Tetragonal MgPt2Si from first principles

This crystal was derived from MgPt2Ga (I4/mmm) by replacing Ga by Si.

How was it computed?
The geometry is from r2SCAN (our DFT code, 500 eV cutoff) under symmetry constraints. Values from the hybrid HSE06 (our DFT code) follow a separate relaxation.

Computing times, on virtual CPUs of a shared AMD EPYC server
Method | k-points | One run
r2SCAN (our DFT code) | 13×13×13 | 36 s on 1 CPU
TPSS (VASP) | 13×13×13 | not given
SCAN+rVV10 (VASP) | 13×13×13 | not given
HSE06 (our DFT code) | 11×11×11 | 24 s on 8 CPUs
One run is the wall time to compute the 4-atom cell from scratch, at fixed geometry with those k-points, plus any analysis of its bands, orbitals and charges, which differs between methods.

A machine-learned potential finds that this structure, once disturbed, distorts and gains at least 74 meV per atom. The plasma energy is the unscreened one, from the bands' slopes on the Fermi surface, which was sampled on a fine grid of its own, and not on the k-mesh. It is not the plasmon's energy, which is shifted by transitions between bands. Among metals that have been measured, Drude fits to optical data mostly come within 10% of such values for simple and noble metals. They are up to about 40% lower for transition metals and their compounds, and lower still for strongly correlated ones. The mean over directions is a root mean square, and can be far from the value in any one direction: here the values in the basal plane and along c differ by a factor of up to 1.7. Spin-orbit coupling can matter with Pt: in tests on metals with 5d elements, it lowered the plasma energy by 5% typically and 17% at most. The product ρλ of resistivity and mean free path follows from the Fermi surface alone, which was sampled on a fine grid of its own, and not on the k-mesh. It assumes one mean free path λ for all electrons, and gives neither ρ nor λ by itself. The smaller it is, the less resistivity a thin film's or wire's surfaces add. As a guide to real films it is rough: among metals that have been measured, fits to resistivity against thickness match it for some, and are larger for most, at times tenfold. The mean over directions is a harmonic one, and can be far from the value in any one direction: here the values in the basal plane and along c differ by a factor of up to 1.9. Spin-orbit coupling can matter with Pt: in tests on W and Pt, it raised ρλ by 10 to 25%. HSE06 tends to make a metal's bands too wide and its moments too large, so a GGA is often nearer to measurement.

Where are the atoms?
The crystal is tetragonal (I4/mmm). Its primitive cell in extended XYZ format, in Å:
4
Lattice="-2.0154 2.0154 3.5851 2.0154 -2.0154 3.5851 2.0154 2.0154 -3.5851" pbc="T T T"
Mg 0 0 0
Si 0 0 3.585
Pt 0 2.015 1.793
Pt 2.015 0 1.793

What does the calculation predict?
Property | r2SCAN | HSE06
Formation energy (eV/atom) | −0.600 | −0.694
Volume per atom (Å³) | 14.56 | 14.48
Drude plasma energy (mean over directions), in eV | 6.41 | n/a
Resistivity times mean free path, ρλ (mean over directions), in 10⁻¹⁶ Ω m² | 8.9 | n/a

It has no band gap in r2SCAN. It has none in HSE06 either. Local-orbital PBEsol in the program SIESTA has no result, as it relaxes the crystal to another structure.

What is known of its stability?
At 0 K, PBEsol in our DFT code finds it unstable, with imaginary vibration at the zone centre (down to 40i cm⁻¹).